Crystal record: VPt5 (C2/m)

The starting structure is a calculated one from the Alexandria database (agm005546070).

How was it computed?
Structure relaxed by r2SCAN in our DFT code. Also run on that structure: PBEsol+SOC (VASP). Relaxed separately: the hybrid HSE06 (our DFT code) and PBEsol (our DFT code).

Computing times, on virtual CPUs of a shared AMD EPYC server
Method | k-points | One run
r2SCAN (our DFT code) | 9×9×8 | 96 s on 2 CPUs
PBEsol (our DFT code) | 9×9×8 | 2.1 min on 1 CPU
PBEsol+SOC (VASP) | 9×9×8 | not given
r2SCAN+D3(BJ) (our DFT code) | 9×9×8 | 65 s on 2 CPUs
HSE06 (our DFT code) | 7×7×7 | 74 s on 8 CPUs
HSE12s (our DFT code) | 7×7×7 | 80 s on 8 CPUs
PBEsol+DMFT (w2dynamics) | 8×8×8 | not given
One run is the wall time to compute the 6-atom cell from scratch, at fixed geometry with those k-points, plus any analysis of its bands, orbitals and charges, which differs between methods. DMFT's k-points and times are for primitive cells, which can have fewer atoms, and one run covers its bands and all the iterations of its loop.

r2SCAN tends to overstate a metal's moments. HSE06 tends to make a metal's bands too wide and its moments too large, so a GGA is often nearer to measurement. The density of states is a broadened average over interpolated bands, and can be 20% or more from the value at the Fermi level itself. The spins were started parallel, and another order may lie lower.

Where are the atoms?
data_VPt5
_symmetry_space_group_name_H-M 'C2/m'
_symmetry_Int_Tables_number 12
_cell_length_a 4.791
_cell_length_b 8.341
_cell_length_c 4.772
_cell_angle_alpha 90
_cell_angle_beta 109.75
_cell_angle_gamma 90
loop_
_atom_site_label
_atom_site_fract_x
_atom_site_fract_y
_atom_site_fract_z
V1 0 0 0
Pt1 0 0.5 0.5
Pt2 0 0.3345 0
Pt3 0 0.1636 0.5

What does the calculation predict?
Property | r2SCAN | HSE06 | PBEsol | PBEsol+SOC
Formation energy (eV/atom) | −0.348 | −0.454 | −0.317 | n/a
Spin moment per atom (μB) | 0.20 | 0.26 | 0.07 | 0.10
Volume per atom (Å³) | 14.96 | 15.03 | 14.62 | n/a
Bulk modulus (GPa) | 254 | n/a | 279 | n/a
Density of states within 0.4 eV of E_F (states/eV per atom) | 0.96 | 0.61 | 1.07 | 1.07
Shear modulus (GPa) | 94 | n/a | 105 | n/a

It has no band gap in r2SCAN, and the states at the Fermi level are mainly Pt d and V d. It has none in HSE06 or HSE12s either. Dynamical mean-field theory (PBEsol+DMFT in w2dynamics; U = 4.9 eV and J = 0.64 eV on V d) describes the paramagnet at 600 K. Such results depend on U and J. The paramagnet is a Fermi liquid. It has a mass enhancement of 1.2 and no large unscreened d moment.

What is known of its stability?
At 0 K, PBEsol finds no imaginary vibration at the zone centre.